Relaxed structures: BaFe2Se4

In BaFe2Se4, every Fe atom was replaced by Al or Ga. Each began in the structure of BaFe2Se4, and the atoms and the lattice relaxed within its symmetry.

BaFe2Se4 (I4/m), spin-polarized, not the ground state, relaxed in r2SCAN:
{"group": "I4/m", "cell": {"a": 8.138, "c": 5.352}, "sites": [["Ba", "2a", 0, 0, 0], ["Fe", "4d", 0, 0.5, 0.25], ["Se", "8h", 0.125, 0.7007, 0.5]]}

BaFe2Se4 (I4/m), spin-polarized, not the ground state, relaxed in PBEsol:
{"group": "I4/m", "cell": {"a": 7.737, "c": 5.161}, "sites": [["Ba", "2a", 0, 0, 0], ["Fe", "4d", 0, 0.5, 0.25], ["Se", "8h", 0.1173, 0.7048, 0.5]]}

BaAl2Se4 (I4/m), unstable to distortion according to a learned potential, relaxed in PBEsol:
{"group": "I4/m", "cell": {"a": 8.005, "c": 5.946}, "sites": [["Al", "4d", 0, 0.5, 0.25], ["Ba", "2a", 0, 0, 0], ["Se", "8h", 0.1355, 0.6925, 0.5]]}

BaGa2Se4 (I4/m), unstable to distortion according to a learned potential, relaxed in PBEsol:
{"group": "I4/m", "cell": {"a": 7.978, "c": 5.996}, "sites": [["Ba", "2a", 0, 0, 0], ["Ga", "4d", 0, 0.5, 0.25], ["Se", "8h", 0.1374, 0.6953, 0.5]]}

BaAl2Se4 (I4/m), held on the lattice of BaFe2Se4, relaxed in r2SCAN:
{"group": "I4/m", "cell": {"a": 8.14, "c": 5.353}, "sites": [["Al", "4d", 0, 0.5, 0.25], ["Ba", "2a", 0, 0, 0], ["Se", "8h", 0.1249, 0.7036, 0.5]]}

BaAl2Se4 (I4/m), held on the lattice of BaFe2Se4, relaxed in PBEsol:
{"group": "I4/m", "cell": {"a": 7.737, "c": 5.161}, "sites": [["Al", "4d", 0, 0.5, 0.25], ["Ba", "2a", 0, 0, 0], ["Se", "8h", 0.126, 0.7206, 0.5]]}
